Relaxed structures: HfCo6Ga5

Films of HfCo6Ga5 with (010) faces were cut to different thicknesses. Each has the bulk's composition, and bare surfaces. Indices refer to the conventional cell of the ordered crystal (Cmmm). On the cubic axes of the simpler crystal in which Ga and Hf aren't told apart, (010) is of the type {110}. The in-plane lattice was held at the bulk's, and all atoms relaxed.

HfCo6Ga5 (Cmmm), spin-polarized, relaxed in PBEsol:
{"group": "Cmmm", "cell": {"a": 4.072, "b": 12.224, "c": 5.811}, "sites": [["Co", "4l", 0, 0.5, 0.2648], ["Co", "8n", 0, 0.1713, 0.2559], ["Ga", "2d", 0, 0, 0.5], ["Ga", "4i", 0, 0.3341, 0], ["Ga", "4j", 0, 0.3346, 0.5], ["Hf", "2a", 0, 0, 0]]}

The (010) surface of HfCo6Ga5 (Cmmm), 6.1 Å film, spin-polarized, relaxed in r2SCAN (doubtful):
12
Lattice="5.8095 0 0 0 4.1138 0 0 0 17.1879" pbc="T T F"
Ga 2.905 0 6.392
Co 1.488 2.057 6.455
Co 4.321 2.057 6.455
Ga 0 0 6.574
Co 1.567 0 8.594
Co 4.243 0 8.594
Hf 0 2.057 8.594
Ga 2.905 2.057 8.594
Ga 0 0 10.614
Co 1.488 2.057 10.733
Co 4.321 2.057 10.733
Ga 2.905 0 10.795

The (010) surface of HfCo6Ga5 (Cmmm), 6.1 Å film, spin-polarized, relaxed in PBEsol:
12
Lattice="5.811 0 0 0 4.0716 0 0 0 17.1879" pbc="T T F"
Ga 2.906 0 6.353
Ga 0 0 6.518
Co 1.544 2.036 6.6
Co 4.267 2.036 6.6
Co 1.562 0 8.594
Co 4.249 0 8.594
Hf 0 2.036 8.594
Ga 2.906 2.036 8.594
Co 1.544 2.036 10.588
Co 4.267 2.036 10.588
Ga 0 0 10.67
Ga 2.906 0 10.835

The (010) surface of HfCo6Ga5 (Cmmm), 12.2 Å film, spin-polarized, relaxed in r2SCAN:
24
Lattice="5.8095 0 0 0 4.1138 0 0 0 23.2996" pbc="T T F"
Ga 2.905 0 6.412
Co 1.476 2.057 6.411
Co 4.333 2.057 6.411
Ga 0 0 6.534
Hf 0 2.057 8.543
Ga 2.905 2.057 8.522
Co 1.549 0 8.644
Co 4.261 0 8.644
Ga 0 0 10.613
Ga 2.905 0 10.633
Co 1.482 2.057 10.685
Co 4.327 2.057 10.685
Co 1.482 0 12.614
Co 4.327 0 12.614
Ga 0 2.057 12.686
Ga 2.905 2.057 12.666
Co 1.549 2.057 14.655
Co 4.261 2.057 14.655
Hf 0 0 14.756
Ga 2.905 0 14.777
Ga 0 2.057 16.766
Co 1.476 0 16.889
Co 4.333 0 16.889
Ga 2.905 2.057 16.887

The (010) surface of HfCo6Ga5 (Cmmm), 12.2 Å film, spin-polarized, relaxed in PBEsol:
24
Lattice="5.811 0 0 0 4.0716 0 0 0 23.2996" pbc="T T F"
Ga 2.906 0 6.303
Ga 0 0 6.485
Co 1.566 2.036 6.616
Co 4.245 2.036 6.616
Hf 0 2.036 8.546
Co 1.546 0 8.63
Co 4.265 0 8.63
Ga 2.906 2.036 8.613
Ga 0 0 10.594
Ga 2.906 0 10.623
Co 1.474 2.036 10.705
Co 4.337 2.036 10.705
Co 1.474 0 12.594
Co 4.337 0 12.594
Ga 0 2.036 12.706
Ga 2.906 2.036 12.676
Ga 2.906 0 14.686
Co 1.546 2.036 14.67
Co 4.265 2.036 14.67
Hf 0 0 14.754
Co 1.566 0 16.683
Co 4.245 0 16.683
Ga 0 2.036 16.815
Ga 2.906 2.036 16.997

The (010) surface of HfCo6Ga5 (Cmmm), 18.3 Å film, spin-polarized, relaxed in r2SCAN:
36
Lattice="5.8095 0 0 0 4.1138 0 0 0 29.4114" pbc="T T F"
Ga 2.905 0 6.394
Co 1.478 2.057 6.389
Co 4.331 2.057 6.389
Ga 0 0 6.518
Hf 0 2.057 8.529
Ga 2.905 2.057 8.511
Co 1.55 0 8.586
Co 4.26 0 8.586
Ga 0 0 10.582
Ga 2.905 0 10.595
Co 1.493 2.057 10.66
Co 4.316 2.057 10.66
Co 1.487 0 12.592
Co 4.322 0 12.592
Ga 0 2.057 12.659
Ga 2.905 2.057 12.675
Hf 0 0 14.706
Ga 2.905 0 14.706
Co 1.535 2.057 14.706
Co 4.275 2.057 14.706
Ga 2.905 2.057 16.736
Co 1.487 0 16.82
Co 4.322 0 16.82
Ga 0 2.057 16.752
Ga 0 0 18.829
Ga 2.905 0 18.817
Co 1.493 2.057 18.751
Co 4.316 2.057 18.751
Co 1.55 0 20.825
Co 4.26 0 20.825
Hf 0 2.057 20.883
Ga 2.905 2.057 20.9
Ga 0 0 22.893
Ga 2.905 0 23.017
Co 1.478 2.057 23.023
Co 4.331 2.057 23.023

The (010) surface of HfCo6Ga5 (Cmmm), 18.3 Å film, spin-polarized, relaxed in PBEsol:
36
Lattice="5.811 0 0 0 4.0716 0 0 0 29.4114" pbc="T T F"
Ga 2.906 0 6.301
Ga 0 0 6.489
Co 1.569 2.036 6.621
Co 4.242 2.036 6.621
Hf 0 2.036 8.548
Co 1.544 0 8.64
Co 4.267 0 8.64
Ga 2.906 2.036 8.615
Ga 0 0 10.598
Ga 2.906 0 10.625
Co 1.48 2.036 10.715
Co 4.331 2.036 10.715
Co 1.481 0 12.619
Co 4.33 0 12.619
Ga 0 2.036 12.681
Ga 2.906 2.036 12.683
Hf 0 0 14.706
Ga 2.906 0 14.706
Co 1.541 2.036 14.706
Co 4.27 2.036 14.706
Ga 0 2.036 16.731
Ga 2.906 2.036 16.728
Co 1.481 0 16.792
Co 4.33 0 16.792
Co 1.48 2.036 18.696
Co 4.331 2.036 18.696
Ga 0 0 18.813
Ga 2.906 0 18.786
Co 1.544 0 20.772
Co 4.267 0 20.772
Ga 2.906 2.036 20.797
Hf 0 2.036 20.863
Co 1.569 2.036 22.79
Co 4.242 2.036 22.79
Ga 0 0 22.923
Ga 2.906 0 23.11
